Relaxed structures: C24H12Cl4N4O2S8

Hydrostatic pressure was applied to C24H12Cl4N4O2S8. The atoms and the lattice relaxed at each pressure.

C24H12Cl4N4O2S8 (P-1), relaxed in r2SCAN+D3(BJ):
{"group": "P-1", "cell": {"a": 3.683, "b": 12.081, "c": 15.666, "alpha": 94.43, "beta": 94.84, "gamma": 98.47}, "sites": [["C", "2i", 0.0294, 0.7487, 0.5021], ["C", "2i", 0.0512, 0.3939, 0.0247], ["C", "2i", 0.098, 0.5347, 0.9208], ["C", "2i", 0.1388, 0.1908, 0.3478], ["C", "2i", 0.147, 0.7491, 0.4213], ["C", "2i", 0.1668, 0.425, 0.9427], ["C", "2i", 0.1969, 0.3035, 0.3543], ["C", "2i", 0.3138, 0.6963, 0.2699], ["C", "2i", 0.3404, 0.0458, 0.9012], ["C", "2i", 0.3635, 0.81, 0.2781], ["C", "2i", 0.4067, 0.9604, 0.8439], ["C", "2i", 0.4769, 0.8864, 0.2162], ["Cl", "2i", 0.1085, 0.2611, 0.0497], ["Cl", "2i", 0.2071, 0.5699, 0.8206], ["H", "2i", 0.1909, 0.1354, 0.2939], ["H", "2i", 0.2474, 0.046, 0.9644], ["H", "2i", 0.2956, 0.3542, 0.3047], ["H", "2i", 0.3671, 0.6458, 0.2135], ["H", "2i", 0.3771, 0.8717, 0.8514], ["H", "2i", 0.3795, 0.222, 0.8858], ["N", "2i", 0.4155, 0.1425, 0.8623], ["N", "2i", 0.4804, 0.9968, 0.2291], ["O", "2i", 0.3197, 0.3625, 0.8943], ["S", "2i", 0.0144, 0.8731, 0.5645], ["S", "2i", 0.114, 0.3729, 0.4498], ["S", "2i", 0.1709, 0.628, 0.356], ["S", "2i", 0.2814, 0.8742, 0.3768]]}

C24H12Cl4N4O2S8 (P-1), relaxed in rVV10:
{"group": "P-1", "cell": {"a": 3.7, "b": 12.046, "c": 15.688, "alpha": 94.21, "beta": 94.9, "gamma": 98.57}, "sites": [["C", "2i", 0.0282, 0.7481, 0.503], ["C", "2i", 0.0512, 0.3929, 0.0248], ["C", "2i", 0.0963, 0.5352, 0.9203], ["C", "2i", 0.1406, 0.191, 0.3459], ["C", "2i", 0.1457, 0.7487, 0.4219], ["C", "2i", 0.165, 0.4246, 0.9424], ["C", "2i", 0.199, 0.3046, 0.3523], ["C", "2i", 0.3126, 0.6964, 0.2694], ["C", "2i", 0.3364, 0.0421, 0.9021], ["C", "2i", 0.3631, 0.811, 0.2776], ["C", "2i", 0.4058, 0.9564, 0.8449], ["C", "2i", 0.4768, 0.8884, 0.2155], ["Cl", "2i", 0.1098, 0.2584, 0.0505], ["Cl", "2i", 0.2038, 0.5714, 0.8191], ["H", "2i", 0.1939, 0.1349, 0.2922], ["H", "2i", 0.2416, 0.0417, 0.9655], ["H", "2i", 0.2977, 0.3559, 0.3023], ["H", "2i", 0.367, 0.6454, 0.2129], ["H", "2i", 0.3746, 0.2204, 0.8867], ["H", "2i", 0.3765, 0.8668, 0.8525], ["N", "2i", 0.412, 0.1401, 0.8632], ["N", "2i", 0.4786, 0, 0.2283], ["O", "2i", 0.3194, 0.3616, 0.8934], ["S", "2i", 0.0144, 0.8741, 0.5656], ["S", "2i", 0.1157, 0.3751, 0.4483], ["S", "2i", 0.1677, 0.6265, 0.3559], ["S", "2i", 0.282, 0.8758, 0.3771]]}

C24H12Cl4N4O2S8 (P-1), relaxed in HSE06+D3(BJ):
{"group": "P-1", "cell": {"a": 3.673, "b": 12.046, "c": 15.695, "alpha": 94.4, "beta": 94.08, "gamma": 98.29}, "sites": [["C", "2i", 0.0289, 0.7489, 0.5023], ["C", "2i", 0.0543, 0.3945, 0.0255], ["C", "2i", 0.0997, 0.5341, 0.9208], ["C", "2i", 0.1396, 0.1899, 0.3481], ["C", "2i", 0.1495, 0.7491, 0.4219], ["C", "2i", 0.1717, 0.4249, 0.9434], ["C", "2i", 0.1957, 0.3023, 0.354], ["C", "2i", 0.318, 0.6969, 0.2709], ["C", "2i", 0.3413, 0.0461, 0.9009], ["C", "2i", 0.3656, 0.8103, 0.279], ["C", "2i", 0.4072, 0.9605, 0.8439], ["C", "2i", 0.4777, 0.8868, 0.2166], ["Cl", "2i", 0.1127, 0.2625, 0.0514], ["Cl", "2i", 0.2089, 0.5685, 0.8208], ["H", "2i", 0.1916, 0.134, 0.2944], ["H", "2i", 0.2489, 0.0464, 0.9644], ["H", "2i", 0.2919, 0.3526, 0.3037], ["H", "2i", 0.3715, 0.6465, 0.2144], ["H", "2i", 0.3777, 0.8716, 0.8518], ["H", "2i", 0.3812, 0.2221, 0.8853], ["N", "2i", 0.4155, 0.1424, 0.8617], ["N", "2i", 0.4808, 0.9969, 0.2292], ["O", "2i", 0.3271, 0.3624, 0.8956], ["S", "2i", 0.0113, 0.8733, 0.5636], ["S", "2i", 0.1139, 0.3722, 0.4492], ["S", "2i", 0.1763, 0.6284, 0.3571], ["S", "2i", 0.284, 0.8741, 0.3775]]}

C24H12Cl4N4O2S8 (P-1), at 0.5 GPa, relaxed in r2SCAN+D3(BJ):
{"group": "P-1", "cell": {"a": 3.642, "b": 11.903, "c": 15.604, "alpha": 83.99, "beta": 84.42, "gamma": 81.3}, "sites": [["C", "2i", 0.0464, 0.8075, 0.3481], ["C", "2i", 0.0977, 0.693, 0.3553], ["C", "2i", 0.2605, 0.5747, 0.9416], ["C", "2i", 0.2744, 0.7471, 0.4983], ["C", "2i", 0.2959, 0.0414, 0.0997], ["C", "2i", 0.3414, 0.6083, 0.0234], ["C", "2i", 0.3862, 0.3051, 0.2696], ["C", "2i", 0.3927, 0.7478, 0.579], ["C", "2i", 0.4097, 0.1117, 0.2167], ["C", "2i", 0.4401, 0.4628, 0.921], ["C", "2i", 0.448, 0.1897, 0.2782], ["C", "2i", 0.4481, 0.9554, 0.1573], ["Cl", "2i", 0.1504, 0.7438, 0.0466], ["Cl", "2i", 0.3718, 0.4245, 0.8211], ["H", "2i", 0.0461, 0.6411, 0.3062], ["H", "2i", 0.0615, 0.1366, 0.7059], ["H", "2i", 0.1563, 0.2205, 0.1146], ["H", "2i", 0.2029, 0.0408, 0.0364], ["H", "2i", 0.2815, 0.3561, 0.2132], ["H", "2i", 0.4919, 0.1348, 0.8498], ["N", "2i", 0.2733, 0.1401, 0.1381], ["N", "2i", 0.4825, 0.0002, 0.7699], ["O", "2i", 0.0461, 0.637, 0.8923], ["S", "2i", 0.1382, 0.873, 0.4354], ["S", "2i", 0.2487, 0.6233, 0.4511], ["S", "2i", 0.406, 0.8751, 0.6229], ["S", "2i", 0.4647, 0.3748, 0.3553]]}

C24H12Cl4N4O2S8 (P-1), at 0.5 GPa, relaxed in rVV10:
{"group": "P-1", "cell": {"a": 3.661, "b": 11.9, "c": 15.637, "alpha": 94.1, "beta": 95.53, "gamma": 98.75}, "sites": [["C", "2i", 0.0219, 0.7467, 0.5023], ["C", "2i", 0.051, 0.3911, 0.0239], ["C", "2i", 0.0955, 0.537, 0.9204], ["C", "2i", 0.1399, 0.7477, 0.4213], ["C", "2i", 0.1448, 0.1924, 0.3463], ["C", "2i", 0.164, 0.4246, 0.9416], ["C", "2i", 0.2076, 0.3074, 0.3532], ["C", "2i", 0.3071, 0.6954, 0.2686], ["C", "2i", 0.3327, 0.0378, 0.9012], ["C", "2i", 0.3609, 0.8114, 0.2774], ["C", "2i", 0.4015, 0.9516, 0.8434], ["C", "2i", 0.4776, 0.8903, 0.2158], ["Cl", "2i", 0.1098, 0.2546, 0.0484], ["Cl", "2i", 0.2014, 0.5755, 0.8194], ["H", "2i", 0.1977, 0.1358, 0.2924], ["H", "2i", 0.2368, 0.0366, 0.9645], ["H", "2i", 0.3096, 0.3596, 0.3036], ["H", "2i", 0.362, 0.6442, 0.2121], ["H", "2i", 0.3704, 0.8607, 0.8504], ["H", "2i", 0.3736, 0.2188, 0.8867], ["N", "2i", 0.4106, 0.1376, 0.863], ["N", "2i", 0.4813, 0.0032, 0.2294], ["O", "2i", 0.3185, 0.3615, 0.8922], ["S", "2i", 0.0123, 0.8739, 0.5655], ["S", "2i", 0.1264, 0.3783, 0.4496], ["S", "2i", 0.1581, 0.6241, 0.3547], ["S", "2i", 0.2808, 0.8766, 0.3771]]}

C24H12Cl4N4O2S8 (P-1), at 0.5 GPa, relaxed in HSE06+D3(BJ):
{"group": "P-1", "cell": {"a": 3.629, "b": 11.88, "c": 15.617, "alpha": 94.35, "beta": 94.9, "gamma": 98.74}, "sites": [["C", "2i", 0.0219, 0.7473, 0.5021], ["C", "2i", 0.0529, 0.3923, 0.0241], ["C", "2i", 0.0991, 0.5365, 0.921], ["C", "2i", 0.144, 0.7477, 0.4217], ["C", "2i", 0.1473, 0.1909, 0.3483], ["C", "2i", 0.1699, 0.4252, 0.9424], ["C", "2i", 0.2077, 0.3051, 0.3546], ["C", "2i", 0.3122, 0.6951, 0.2705], ["C", "2i", 0.3391, 0.0422, 0.9003], ["C", "2i", 0.3648, 0.8102, 0.2791], ["C", "2i", 0.4034, 0.9559, 0.8426], ["C", "2i", 0.4795, 0.8882, 0.217], ["Cl", "2i", 0.1088, 0.2575, 0.0481], ["Cl", "2i", 0.206, 0.5738, 0.8212], ["H", "2i", 0.2, 0.1343, 0.2946], ["H", "2i", 0.2472, 0.0418, 0.9638], ["H", "2i", 0.3084, 0.3564, 0.3046], ["H", "2i", 0.3655, 0.6441, 0.2138], ["H", "2i", 0.3728, 0.8656, 0.8499], ["H", "2i", 0.3797, 0.2212, 0.8852], ["N", "2i", 0.4148, 0.1405, 0.8616], ["N", "2i", 0.4844, 0.9999, 0.2303], ["O", "2i", 0.3247, 0.3629, 0.8937], ["S", "2i", 0.0079, 0.8735, 0.5637], ["S", "2i", 0.1263, 0.3758, 0.45], ["S", "2i", 0.1654, 0.6253, 0.3563], ["S", "2i", 0.2853, 0.8748, 0.3779]]}

C24H12Cl4N4O2S8 (P-1), at 1 GPa, relaxed in r2SCAN+D3(BJ):
{"group": "P-1", "cell": {"a": 3.608, "b": 11.768, "c": 15.56, "alpha": 83.97, "beta": 83.93, "gamma": 81.4}, "sites": [["C", "2i", 0.0422, 0.8066, 0.3484], ["C", "2i", 0.0925, 0.691, 0.3559], ["C", "2i", 0.2612, 0.5746, 0.941], ["C", "2i", 0.2699, 0.7462, 0.4988], ["C", "2i", 0.2948, 0.0375, 0.1005], ["C", "2i", 0.3393, 0.6098, 0.0226], ["C", "2i", 0.3885, 0.7471, 0.5795], ["C", "2i", 0.3905, 0.306, 0.269], ["C", "2i", 0.4103, 0.11, 0.2169], ["C", "2i", 0.4431, 0.4613, 0.9211], ["C", "2i", 0.4459, 0.9511, 0.1586], ["C", "2i", 0.4504, 0.1894, 0.278], ["Cl", "2i", 0.1455, 0.7471, 0.0449], ["Cl", "2i", 0.379, 0.421, 0.8212], ["H", "2i", 0.0393, 0.6382, 0.307], ["H", "2i", 0.0669, 0.137, 0.7056], ["H", "2i", 0.1572, 0.219, 0.1144], ["H", "2i", 0.2013, 0.0362, 0.0373], ["H", "2i", 0.2851, 0.3573, 0.2126], ["H", "2i", 0.4956, 0.1403, 0.8477], ["N", "2i", 0.2741, 0.1379, 0.1382], ["N", "2i", 0.4837, 0.0031, 0.7689], ["O", "2i", 0.0465, 0.6369, 0.8913], ["S", "2i", 0.1346, 0.8732, 0.4357], ["S", "2i", 0.2435, 0.6209, 0.4519], ["S", "2i", 0.4041, 0.8759, 0.623], ["S", "2i", 0.4711, 0.3768, 0.3545]]}

C24H12Cl4N4O2S8 (P-1), at 1 GPa, relaxed in rVV10:
{"group": "P-1", "cell": {"a": 3.626, "b": 11.769, "c": 15.606, "alpha": 84.13, "beta": 84.03, "gamma": 81.33}, "sites": [["C", "2i", 0.0435, 0.8066, 0.3467], ["C", "2i", 0.0938, 0.6904, 0.354], ["C", "2i", 0.2623, 0.5751, 0.9408], ["C", "2i", 0.2689, 0.7457, 0.4983], ["C", "2i", 0.2954, 0.0346, 0.0995], ["C", "2i", 0.3394, 0.6105, 0.0228], ["C", "2i", 0.3863, 0.7468, 0.5793], ["C", "2i", 0.3936, 0.3058, 0.2682], ["C", "2i", 0.4136, 0.1085, 0.2161], ["C", "2i", 0.444, 0.4612, 0.9207], ["C", "2i", 0.4501, 0.9481, 0.1577], ["C", "2i", 0.4531, 0.1886, 0.2772], ["Cl", "2i", 0.1431, 0.749, 0.0458], ["Cl", "2i", 0.381, 0.4201, 0.8199], ["H", "2i", 0.0426, 0.6373, 0.3046], ["H", "2i", 0.066, 0.1363, 0.7072], ["H", "2i", 0.1547, 0.2178, 0.1135], ["H", "2i", 0.2004, 0.0327, 0.0363], ["H", "2i", 0.2867, 0.3573, 0.2116], ["H", "2i", 0.4903, 0.1439, 0.8488], ["N", "2i", 0.274, 0.1359, 0.1373], ["N", "2i", 0.4777, 0.0055, 0.7698], ["O", "2i", 0.0456, 0.638, 0.8906], ["S", "2i", 0.1344, 0.8741, 0.4348], ["S", "2i", 0.244, 0.6193, 0.4506], ["S", "2i", 0.402, 0.8771, 0.6229], ["S", "2i", 0.475, 0.378, 0.3538]]}

C24H12Cl4N4O2S8 (P-1), at 1 GPa, relaxed in HSE06+D3(BJ):
{"group": "P-1", "cell": {"a": 3.594, "b": 11.745, "c": 15.555, "alpha": 84.04, "beta": 84.33, "gamma": 81.3}, "sites": [["C", "2i", 0.039, 0.8076, 0.3488], ["C", "2i", 0.0913, 0.6922, 0.3557], ["C", "2i", 0.257, 0.5746, 0.9415], ["C", "2i", 0.2703, 0.7463, 0.4985], ["C", "2i", 0.2968, 0.0383, 0.1005], ["C", "2i", 0.3375, 0.6093, 0.0232], ["C", "2i", 0.3859, 0.3054, 0.27], ["C", "2i", 0.3928, 0.7471, 0.5789], ["C", "2i", 0.4091, 0.1098, 0.2173], ["C", "2i", 0.4412, 0.4616, 0.9211], ["C", "2i", 0.4461, 0.9515, 0.1586], ["C", "2i", 0.4472, 0.1892, 0.279], ["Cl", "2i", 0.1451, 0.746, 0.0459], ["Cl", "2i", 0.3771, 0.422, 0.8214], ["H", "2i", 0.0393, 0.6399, 0.3063], ["H", "2i", 0.0714, 0.1354, 0.705], ["H", "2i", 0.1594, 0.2195, 0.1149], ["H", "2i", 0.2051, 0.0372, 0.037], ["H", "2i", 0.281, 0.3566, 0.2132], ["H", "2i", 0.4952, 0.14, 0.848], ["N", "2i", 0.2753, 0.1381, 0.1386], ["N", "2i", 0.4857, 0.003, 0.7687], ["O", "2i", 0.0402, 0.6368, 0.8924], ["S", "2i", 0.1314, 0.8734, 0.4364], ["S", "2i", 0.2436, 0.6215, 0.4514], ["S", "2i", 0.4089, 0.8757, 0.622], ["S", "2i", 0.4648, 0.3764, 0.3554]]}

C24H12Cl4N4O2S8 (P-1), at 2 GPa, relaxed in r2SCAN+D3(BJ):
{"group": "P-1", "cell": {"a": 3.549, "b": 11.572, "c": 15.457, "alpha": 94.16, "beta": 96.37, "gamma": 98.39}, "sites": [["C", "2i", 0.0367, 0.746, 0.4199], ["C", "2i", 0.2022, 0.4254, 0.9401], ["C", "2i", 0.2364, 0.7451, 0.5009], ["C", "2i", 0.2689, 0.1892, 0.7225], ["C", "2i", 0.3364, 0.3076, 0.7318], ["C", "2i", 0.3595, 0.3879, 0.0217], ["C", "2i", 0.3668, 0.5409, 0.9211], ["C", "2i", 0.3717, 0.108, 0.7831], ["C", "2i", 0.3859, 0.1941, 0.3484], ["C", "2i", 0.3955, 0.9454, 0.8399], ["C", "2i", 0.3959, 0.9677, 0.101], ["C", "2i", 0.4432, 0.3116, 0.3561], ["Cl", "2i", 0.1844, 0.248, 0.0426], ["Cl", "2i", 0.2073, 0.5838, 0.8212], ["H", "2i", 0.2208, 0.137, 0.2944], ["H", "2i", 0.2389, 0.97, 0.0378], ["H", "2i", 0.2724, 0.7826, 0.1137], ["H", "2i", 0.3386, 0.3654, 0.3075], ["H", "2i", 0.3442, 0.8523, 0.8453], ["H", "2i", 0.4997, 0.6406, 0.2117], ["N", "2i", 0.2527, 0.9933, 0.7679], ["N", "2i", 0.414, 0.8649, 0.1378], ["O", "2i", 0.0638, 0.637, 0.1101], ["S", "2i", 0.0247, 0.1231, 0.6232], ["S", "2i", 0.1675, 0.3797, 0.6465], ["S", "2i", 0.3094, 0.6178, 0.5476], ["S", "2i", 0.4338, 0.8739, 0.5642]]}

C24H12Cl4N4O2S8 (P-1), at 2 GPa, relaxed in rVV10:
{"group": "P-1", "cell": {"a": 3.574, "b": 11.588, "c": 15.5, "alpha": 94.06, "beta": 96.41, "gamma": 98.47}, "sites": [["C", "2i", 0.0386, 0.7458, 0.4199], ["C", "2i", 0.2035, 0.425, 0.9398], ["C", "2i", 0.2378, 0.7446, 0.5011], ["C", "2i", 0.2682, 0.1885, 0.7232], ["C", "2i", 0.3355, 0.3073, 0.7327], ["C", "2i", 0.3596, 0.3873, 0.0217], ["C", "2i", 0.3678, 0.541, 0.9208], ["C", "2i", 0.3705, 0.1067, 0.7838], ["C", "2i", 0.3842, 0.1942, 0.3471], ["C", "2i", 0.3938, 0.9427, 0.8406], ["C", "2i", 0.3949, 0.9704, 0.1003], ["C", "2i", 0.4409, 0.3122, 0.3548], ["Cl", "2i", 0.1829, 0.2464, 0.0432], ["Cl", "2i", 0.2091, 0.5848, 0.82], ["H", "2i", 0.2183, 0.1365, 0.2932], ["H", "2i", 0.2367, 0.9733, 0.037], ["H", "2i", 0.2686, 0.7838, 0.1129], ["H", "2i", 0.3368, 0.3663, 0.3059], ["H", "2i", 0.3417, 0.8491, 0.8459], ["H", "2i", 0.4986, 0.6407, 0.2109], ["N", "2i", 0.2493, 0.9911, 0.7685], ["N", "2i", 0.4124, 0.8667, 0.1369], ["O", "2i", 0.0646, 0.6378, 0.1109], ["S", "2i", 0.0234, 0.1219, 0.6232], ["S", "2i", 0.1647, 0.3808, 0.6474], ["S", "2i", 0.3109, 0.6162, 0.5484], ["S", "2i", 0.4349, 0.8746, 0.5649]]}

C24H12Cl4N4O2S8 (P-1), at 2 GPa, relaxed in HSE06+D3(BJ):
{"group": "P-1", "cell": {"a": 3.531, "b": 11.544, "c": 15.477, "alpha": 84.05, "beta": 83.62, "gamma": 81.46}, "sites": [["C", "2i", 0.0349, 0.8069, 0.3489], ["C", "2i", 0.0864, 0.6896, 0.3559], ["C", "2i", 0.2573, 0.5746, 0.9408], ["C", "2i", 0.2645, 0.745, 0.499], ["C", "2i", 0.2962, 0.0327, 0.1011], ["C", "2i", 0.3341, 0.6116, 0.0224], ["C", "2i", 0.3868, 0.7458, 0.5795], ["C", "2i", 0.3917, 0.3072, 0.2691], ["C", "2i", 0.4102, 0.1077, 0.2173], ["C", "2i", 0.4446, 0.9454, 0.1601], ["C", "2i", 0.4447, 0.4596, 0.921], ["C", "2i", 0.4508, 0.189, 0.2785], ["Cl", "2i", 0.1365, 0.7507, 0.0441], ["Cl", "2i", 0.3855, 0.4175, 0.8212], ["H", "2i", 0.0323, 0.6362, 0.3066], ["H", "2i", 0.0773, 0.1354, 0.7049], ["H", "2i", 0.1603, 0.2177, 0.1142], ["H", "2i", 0.2039, 0.0305, 0.0376], ["H", "2i", 0.2851, 0.3588, 0.2123], ["H", "2i", 0.4986, 0.1478, 0.8455], ["N", "2i", 0.2766, 0.1351, 0.1383], ["N", "2i", 0.4862, 0.0069, 0.7677], ["O", "2i", 0.0392, 0.6369, 0.8911], ["S", "2i", 0.1269, 0.8741, 0.4368], ["S", "2i", 0.2381, 0.6182, 0.4518], ["S", "2i", 0.4059, 0.8767, 0.6223], ["S", "2i", 0.4735, 0.3796, 0.3544]]}
